Relaxed structures: Ca2PtO4

In Ca2PtO4, one O atom in 16 (next to 2 Pt) was replaced by N, F or S. All runs used one cell of 28 atoms, in which the atoms and the lattice relaxed.

Ca2PtO4 (Pbam), relaxed in r2SCAN:
{"group": "Pbam", "cell": {"a": 5.736, "b": 9.491, "c": 3.226}, "sites": [["Ca", "4g", 0.0782, 0.3154, 0], ["O", "4g", 0.2127, 0.048, 0], ["O", "4h", 0.137, 0.8026, 0.5], ["Pt", "2b", 0, 0, 0.5]]}

Ca2PtO4 (Pbam), relaxed in r2SCAN0:
{"group": "Pbam", "cell": {"a": 5.697, "b": 9.482, "c": 3.19}, "sites": [["Ca", "4g", 0.076, 0.316, 0], ["O", "4g", 0.2116, 0.0472, 0], ["O", "4h", 0.1365, 0.8048, 0.5], ["Pt", "2b", 0, 0, 0.5]]}

N substituting for O (next to 2 Pt) in Ca2PtO4 (Pbam), 1 in 16, spin-polarized, relaxed in HSE06:
28
Lattice="0 0 6.4043 5.7321 -0.0006 3.2021 -0.0011 9.5609 0" pbc="T T T"
Pt 0.013 0.011 1.57
O 2.091 2.91 1.592
Pt 2.865 4.774 1.601
O 0.773 7.696 1.597
O 1.217 0.452 3.202
Ca 3.306 1.761 3.202
Ca 0.456 3.011 3.202
O 4.075 4.332 3.202
O 1.649 5.216 3.202
Ca 5.285 6.549 3.202
Ca 2.417 7.81 3.202
O 4.512 9.117 3.202
Pt 0.013 0.011 4.834
O 4.965 1.873 4.791
O 2.091 2.91 4.812
Pt 2.865 4.774 4.803
O 3.639 6.634 4.794
O 0.773 7.696 4.807
N 1.165 0.418 6.404
Ca 3.346 1.747 6.404
Ca 0.437 3.069 6.404
O 4.082 4.338 6.404
O 1.654 5.227 6.404
Ca 5.284 6.568 6.404
Ca 2.449 7.765 6.404
O 4.478 9.107 6.404
O 4.965 1.873 8.017
O 3.639 6.634 8.015

N substituting for O (next to 2 Pt) in Ca2PtO4 (Pbam), 1 in 16, spin-polarized, relaxed in PBEsol:
28
Lattice="0 0 6.4321 5.7176 0.0089 3.216 0.0148 9.4286 0" pbc="T T T"
Pt 0.029 0.013 1.573
O 2.082 2.846 1.605
Pt 2.863 4.715 1.608
O 0.787 7.558 1.609
O 1.23 0.464 3.216
Ca 3.31 1.748 3.216
Ca 0.461 2.979 3.216
O 4.073 4.26 3.216
O 1.648 5.17 3.216
Ca 5.274 6.456 3.216
Ca 2.414 7.699 3.216
O 4.526 8.983 3.216
O 4.945 1.878 4.82
O 2.082 2.846 4.827
Pt 2.863 4.715 4.824
O 3.645 6.582 4.816
O 0.787 7.558 4.823
Pt 0.029 0.013 4.859
N 1.175 0.442 6.432
Ca 3.337 1.718 6.432
Ca 0.459 2.986 6.432
O 4.079 4.269 6.432
O 1.653 5.172 6.432
Ca 5.262 6.492 6.432
Ca 2.429 7.689 6.432
O 4.494 8.973 6.432
O 4.945 1.878 8.044
O 3.645 6.582 8.048

N substituting for O (next to 2 Pt) in Ca2PtO4 (Pbam), 1 in 16, spin-polarized, relaxed in r2SCAN:
28
Lattice="0 0 6.4445 5.7471 0.0049 3.2222 0.0082 9.5049 0" pbc="T T T"
Pt 0.022 0.013 1.576
O 2.091 2.874 1.604
Pt 2.875 4.75 1.611
O 0.787 7.629 1.61
O 1.234 0.464 3.222
Ca 3.321 1.757 3.222
Ca 0.46 2.999 3.222
O 4.095 4.296 3.222
O 1.65 5.204 3.222
Ca 5.301 6.511 3.222
Ca 2.426 7.762 3.222
O 4.532 9.055 3.222
O 4.971 1.885 4.825
O 2.091 2.874 4.84
Pt 2.875 4.75 4.833
O 3.661 6.62 4.824
O 0.787 7.629 4.835
Pt 0.022 0.013 4.868
N 1.178 0.432 6.444
Ca 3.357 1.738 6.444
Ca 0.448 3.033 6.444
O 4.102 4.303 6.444
O 1.655 5.21 6.444
Ca 5.295 6.539 6.444
Ca 2.451 7.734 6.444
O 4.5 9.046 6.444
O 4.971 1.885 8.064
O 3.661 6.62 8.065

N substituting for O (next to 2 Pt) in Ca2PtO4 (Pbam), 1 in 16, spin-polarized, relaxed in r2SCAN0:
28
Lattice="0 0 6.3754 5.7128 -0.0007 3.1877 -0.0013 9.5 0" pbc="T T T"
Pt 0.009 0.01 1.566
O 2.078 2.89 1.583
Pt 2.855 4.743 1.594
O 0.776 7.647 1.59
O 1.208 0.455 3.188
Ca 3.287 1.743 3.188
Ca 0.449 2.994 3.188
O 4.058 4.299 3.188
O 1.644 5.189 3.188
Ca 5.275 6.507 3.188
Ca 2.416 7.765 3.188
O 4.495 9.051 3.188
Pt 0.009 0.01 4.81
O 4.944 1.864 4.767
O 2.078 2.89 4.792
Pt 2.855 4.743 4.781
O 3.633 6.59 4.772
O 0.776 7.647 4.786
N 1.165 0.416 6.375
Ca 3.334 1.741 6.375
Ca 0.425 3.061 6.375
O 4.067 4.303 6.375
O 1.65 5.2 6.375
Ca 5.276 6.52 6.375
Ca 2.449 7.714 6.375
O 4.461 9.045 6.375
O 4.944 1.864 7.984
O 3.633 6.59 7.979

F substituting for O (next to 2 Pt) in Ca2PtO4 (Pbam), 1 in 16, spin-polarized, relaxed in HSE06 (doubtful: the result may have an error that comes from the set-up or the analysis):
28
Lattice="0.0086 0.0139 6.4873 5.7654 0.0244 3.2514 0.0286 9.5168 0.0199" pbc="T T T"
O 2.103 2.925 1.642
Pt 2.877 4.781 1.649
O 0.754 7.649 1.666
O 1.135 0.446 3.247
Ca 3.352 1.752 3.264
Ca 0.494 2.974 3.269
O 4.08 4.344 3.267
O 1.671 5.205 3.27
Ca 5.276 6.6 3.27
Ca 2.408 7.798 3.275
O 4.573 9.098 3.298
O 5.025 1.914 4.862
O 2.103 2.888 4.901
Pt 2.878 4.768 4.887
O 3.647 6.619 4.881
O 0.762 7.66 4.882
Pt 5.76 9.539 4.928
O 4.384 9.12 6.244
Ca 3.412 1.874 6.518
Ca 0.446 3.101 6.505
O 4.091 4.347 6.511
O 1.677 5.233 6.512
Ca 5.307 6.536 6.517
Ca 2.422 7.712 6.496
F 1.601 0.438 6.893
O 3.658 6.668 8.134
Pt 5.704 9.537 8.107
O 4.997 1.931 8.157

F substituting for O (next to 2 Pt) in Ca2PtO4 (Pbam), 1 in 16, spin-polarized, relaxed in PBEsol (doubtful: the result may have an error that comes from the set-up or the analysis):
28
Lattice="0.006 0.0175 6.498 5.7539 0.0318 3.2544 0.038 9.4075 0.0255" pbc="T T T"
O 2.09 2.871 1.647
Pt 2.874 4.733 1.653
O 0.769 7.531 1.668
O 1.135 0.459 3.258
Ca 3.35 1.739 3.271
Ca 0.499 2.945 3.278
O 4.078 4.285 3.275
O 1.665 5.167 3.277
Ca 5.265 6.525 3.274
Ca 2.4 7.713 3.279
O 4.569 8.981 3.3
O 5.006 1.927 4.869
O 2.09 2.833 4.912
Pt 2.873 4.72 4.897
O 3.652 6.578 4.888
O 0.771 7.551 4.892
Pt 5.761 9.436 4.93
O 4.386 9.011 6.247
Ca 3.414 1.863 6.533
Ca 0.453 3.061 6.517
O 4.091 4.295 6.524
O 1.671 5.195 6.523
Ca 5.291 6.478 6.529
Ca 2.409 7.628 6.506
F 1.628 0.437 6.922
O 3.662 6.63 8.149
Pt 5.7 9.438 8.133
O 4.98 1.947 8.176

F substituting for O (next to 2 Pt) in Ca2PtO4 (Pbam), 1 in 16, spin-polarized, relaxed in r2SCAN (doubtful: the result may have an error that comes from the set-up or the analysis):
28
Lattice="0.0067 0.016 6.5192 5.776 0.0278 3.2656 0.0326 9.4721 0.0232" pbc="T T T"
O 2.097 2.897 1.652
Pt 2.883 4.763 1.658
O 0.769 7.594 1.673
O 1.145 0.459 3.266
Ca 3.353 1.746 3.281
Ca 0.492 2.967 3.287
O 4.095 4.315 3.284
O 1.666 5.196 3.287
Ca 5.29 6.564 3.285
Ca 2.415 7.764 3.291
O 4.579 9.044 3.313
O 5.023 1.928 4.886
O 2.096 2.856 4.927
Pt 2.883 4.748 4.912
O 3.664 6.609 4.905
O 0.774 7.609 4.908
Pt 5.775 9.498 4.95
O 4.392 9.07 6.267
Ca 0.448 3.081 6.538
O 4.108 4.321 6.544
O 1.672 5.224 6.544
Ca 5.315 6.516 6.549
Ca 2.424 7.683 6.528
Ca 3.418 1.867 6.551
F 1.622 0.442 6.931
O 4.996 1.946 8.199
O 3.675 6.663 8.175
Pt 5.721 9.499 8.157

F substituting for O (next to 2 Pt) in Ca2PtO4 (Pbam), 1 in 16, spin-polarized, relaxed in r2SCAN0 (doubtful: the result may have an error that comes from the set-up or the analysis):
28
Lattice="0.0071 0.0126 6.4579 5.7328 0.0233 3.2353 0.0279 9.4623 0.018" pbc="T T T"
O 2.081 2.909 1.633
Pt 2.86 4.753 1.64
O 0.762 7.609 1.657
O 1.132 0.451 3.23
Ca 3.314 1.735 3.248
Ca 0.474 2.968 3.253
O 4.056 4.312 3.251
O 1.66 5.18 3.254
Ca 5.264 6.549 3.254
Ca 2.412 7.757 3.26
O 4.547 9.039 3.282
O 4.985 1.901 4.839
O 2.08 2.871 4.878
Pt 2.861 4.739 4.864
O 3.636 6.575 4.858
O 0.769 7.618 4.859
Pt 5.725 9.484 4.904
O 4.355 9.06 6.214
Ca 3.379 1.853 6.486
Ca 0.43 3.083 6.475
O 4.068 4.314 6.48
O 1.666 5.207 6.481
Ca 5.289 6.496 6.485
Ca 2.42 7.676 6.466
F 1.575 0.443 6.846
O 4.958 1.918 8.119
O 3.647 6.625 8.097
Pt 5.675 9.482 8.069

S substituting for O (next to 2 Pt) in Ca2PtO4 (Pbam), 1 in 16, relaxed in HSE06:
28
Lattice="0 0 6.4799 5.8828 0.0532 3.2399 0.0876 9.5954 0" pbc="T T T"
O 2.23 2.957 1.633
Pt 3.001 4.822 1.633
O 0.776 7.676 1.653
O 1.132 0.413 3.24
Ca 3.535 1.816 3.24
Ca 0.606 2.974 3.24
O 4.214 4.398 3.24
O 1.785 5.24 3.24
Ca 5.397 6.713 3.24
Ca 2.463 7.845 3.24
O 4.688 9.189 3.24
O 2.23 2.957 4.846
Pt 3.001 4.822 4.847
O 3.762 6.691 4.833
O 0.776 7.676 4.827
O 5.172 1.959 4.852
Pt 5.897 9.618 4.906
S 1.372 0.492 6.48
Ca 3.609 2.006 6.48
Ca 0.54 3.138 6.48
O 4.227 4.409 6.48
O 1.784 5.253 6.48
Ca 5.426 6.632 6.48
Ca 2.501 7.602 6.48
O 4.601 9.16 6.48
O 5.172 1.959 8.107
O 3.762 6.691 8.126
Pt 5.897 9.618 8.054

S substituting for O (next to 2 Pt) in Ca2PtO4 (Pbam), 1 in 16, relaxed in PBEsol:
28
Lattice="0 0 6.4978 5.8533 0.0608 3.2489 0.1005 9.494 0" pbc="T T T"
O 2.202 2.903 1.634
Pt 2.994 4.773 1.636
O 0.805 7.572 1.658
O 1.13 0.43 3.249
Ca 3.516 1.805 3.249
Ca 0.596 2.955 3.249
O 4.205 4.339 3.249
O 1.775 5.203 3.249
Ca 5.396 6.641 3.249
Ca 2.47 7.762 3.249
O 4.666 9.077 3.249
O 3.775 6.645 4.845
O 0.805 7.572 4.84
O 5.135 1.975 4.861
O 2.202 2.903 4.863
Pt 2.994 4.773 4.862
Pt 5.877 9.524 4.917
S 1.352 0.504 6.498
Ca 3.592 1.97 6.498
Ca 0.536 3.119 6.498
O 4.223 4.356 6.498
O 1.775 5.215 6.498
Ca 5.417 6.57 6.498
Ca 2.515 7.535 6.498
O 4.568 9.053 6.498
O 5.135 1.975 8.134
Pt 5.877 9.524 8.078
O 3.775 6.645 8.151

S substituting for O (next to 2 Pt) in Ca2PtO4 (Pbam), 1 in 16, relaxed in r2SCAN:
28
Lattice="0 0 6.5131 5.8732 0.0582 3.2565 0.0958 9.5757 0" pbc="T T T"
O 2.207 2.943 1.641
Pt 3 4.815 1.641
O 0.805 7.647 1.662
O 1.142 0.432 3.257
Ca 3.508 1.805 3.257
Ca 0.587 2.984 3.257
O 4.221 4.38 3.257
O 1.774 5.248 3.257
Ca 5.419 6.689 3.257
Ca 2.485 7.833 3.257
O 4.672 9.154 3.257
O 5.146 1.975 4.873
O 2.207 2.943 4.872
Pt 3 4.815 4.872
O 3.785 6.691 4.857
O 0.805 7.647 4.851
Pt 5.895 9.602 4.929
S 1.366 0.501 6.513
Ca 3.596 1.999 6.513
Ca 0.525 3.139 6.513
O 4.239 4.393 6.513
O 1.772 5.259 6.513
Ca 5.441 6.618 6.513
Ca 2.526 7.6 6.513
O 4.586 9.13 6.513
Pt 5.895 9.602 8.097
O 5.146 1.975 8.153
O 3.785 6.691 8.169

S substituting for O (next to 2 Pt) in Ca2PtO4 (Pbam), 1 in 16, relaxed in r2SCAN0:
28
Lattice="0 0 6.4475 5.8309 0.0553 3.2237 0.0905 9.5656 0" pbc="T T T"
O 2.189 2.961 1.626
Pt 2.975 4.81 1.625
O 0.796 7.662 1.645
O 1.126 0.425 3.224
Ca 3.462 1.787 3.224
Ca 0.569 2.983 3.224
O 4.179 4.378 3.224
O 1.766 5.237 3.224
Ca 5.392 6.672 3.224
Ca 2.48 7.833 3.224
O 4.645 9.147 3.224
O 5.105 1.945 4.824
O 2.189 2.961 4.821
Pt 2.975 4.81 4.822
O 3.755 6.661 4.808
O 0.796 7.662 4.803
Pt 5.847 9.588 4.881
S 1.358 0.501 6.447
Ca 3.56 2.008 6.447
Ca 0.503 3.135 6.447
O 4.196 4.388 6.447
O 1.764 5.251 6.447
Ca 5.414 6.599 6.447
Ca 2.518 7.601 6.447
O 4.559 9.116 6.447
Pt 5.847 9.588 8.014
O 5.105 1.945 8.071
O 3.755 6.661 8.087
